Crystal record: CsRbCaCl4 (I4mm)

The starting structure is a calculated one from the Alexandria database (agm005055210).

Method
The geometry is from r2SCAN (VASP, 450 eV cutoff) under symmetry constraints. Single-point runs followed with the hybrid HSE06 (Quantum ESPRESSO). Values from PBEsol (GPAW) and the machine-learned potential PET-MAD-S 1.6 follow a separate relaxation.

Computing times, on virtual CPUs of a shared Intel Xeon server
Method | k-points | One run
r2SCAN (VASP) | 5×5×5 | not given
r2SCAN (GPAW) | 5×5×5 | 10 min on 8 CPUs
PBEsol (GPAW) | 5×5×5 | 4.8 min on 2 CPUs
HSE06 (Quantum ESPRESSO) | 3×3×3 | not given
PET-MAD-S 1.6 | n/a | under 1 s on 1 CPU
One run is the wall time to compute the 7-atom cell from scratch, at fixed geometry with those k-points, plus any analysis of its bands, orbitals and charges, which differs between methods.

Properties
Property | r2SCAN | HSE06 | PBEsol | PET-MAD-S 1.6
Band gap (eV) | 5.67 | 6.21 | 5.00 | n/a
Formation energy (eV/atom) | −2.477 | n/a | −2.241 | −2.508
Volume per atom (Å³) | 34.68 | n/a | 33.46 | 34.65
Bulk modulus (GPa) | n/a | n/a | 20 | 19
Harmonic-mean electron mass (m_e) | 0.450 | n/a | 0.426 | n/a
Harmonic-mean hole mass (m_e) | 2.98 | n/a | 2.74 | n/a
Shear modulus (GPa) | n/a | n/a | 8 | 9

In r2SCAN the gap is indirect; the valence edge is mainly Cl p; the conduction edge is mainly Cl s and Rb s.

Stability
At 0 K, PBEsol finds no imaginary vibration at the zone centre, though PET-MAD-S 1.6 finds it unstable, with imaginary vibration in a supercell of 28 atoms (down to 31i cm⁻¹).

Structure
The crystal is tetragonal (I4mm). Its primitive cell in extended XYZ format, in Å:
7
Lattice="0 -5.3541 0 -5.3541 0 0 2.677 -2.677 -8.4682" pbc="T T T"
Cl -2.677 -2.677 -0.305
Cl 0 -5.354 -3.331
Cl -2.677 -5.354 -5.973
Cl 0 -2.677 -5.973
Ca 0 -5.354 -6.037
Rb -2.677 -2.677 -3.632
Cs -2.677 -2.677 -8.451

Ca has 6 Cl at 2.68 to 2.74 Å.